Tetragonal BaAu2P4 from first principles

This crystal was modelled from BaNi2P4 (I4/mmm) by replacing Ni by Au.

Structure relaxed by r2SCAN in our DFT code. Relaxed separately: PBEsol (our DFT code).

Computing times, on virtual CPUs of a shared AMD EPYC server
Method | k-points | One run
r2SCAN (our DFT code) | 8×8×8 | 55 s on 1 CPU
PBEsol (our DFT code) | 8×8×8 | 35 s on 1 CPU
LAK (VASP) | 8×8×8 | not given
HSE06 (our DFT code) | 7×7×7 | 67 s on 6 CPUs
One run is the wall time to compute the 7-atom cell from scratch, at fixed geometry with those k-points, plus any analysis of its bands, orbitals and charges, which differs between methods.

The cell's proportions changed by 29% as it relaxed. The formation energy's elemental references include orthorhombic P. The resistivity is only the part that phonons cause in a perfect, ordered crystal, by the Boltzmann equation with harmonic phonons and no thermal expansion. In tests, half of 74 compounds measured 1.1 to 2 times r2SCAN's value, or 1.2 to 2.1 times PBEsol's, in part from their defects. A quarter measured more, carbides often several times as much, and a few about a third less than was computed. Spin-orbit coupling is left out, and can matter with Au: in tests with Ta, W, Re, Ir and Pt, leaving it out put the resistivity 4 to 36% low. With a mean free path under about 3 nm a real metal's resistivity begins to saturate. That is left out, and may be why PBEsol puts titanium's and vanadium's about 25% high. Vanadium's is 60% high in r2SCAN, which makes its coupling too strong. The mean over directions is the inverse of the mean conductivity, and is near a polycrystal's value.

The crystal is tetragonal (I4/mmm). Its primitive cell in extended XYZ format, in Å:
7
Lattice="-3.2465 3.2465 3.6077 3.2465 -3.2465 3.6077 3.2465 3.2465 -3.6077" pbc="T T T"
P 1.665 3.246 0
P 1.582 0 3.608
P 3.246 1.665 0
P 0 1.582 3.608
Au 0 3.246 1.804
Au 3.246 0 1.804
Ba 0 0 0

Property | Method and value
Formation energy (eV/atom) | r2SCAN gives −0.439, PBEsol gives −0.416
Volume per atom (Å³) | r2SCAN gives 21.73, PBEsol gives 21.21
Resistivity from phonons at 300 K (mean over directions), in μΩ cm | r2SCAN gives 133.8, PBEsol gives 181.3
Bulk modulus (GPa) | PBEsol gives 86

It has no band gap in r2SCAN. It has none in HSE06 either.

At 0 K, r2SCAN finds no imaginary vibration in a supercell of 56 atoms.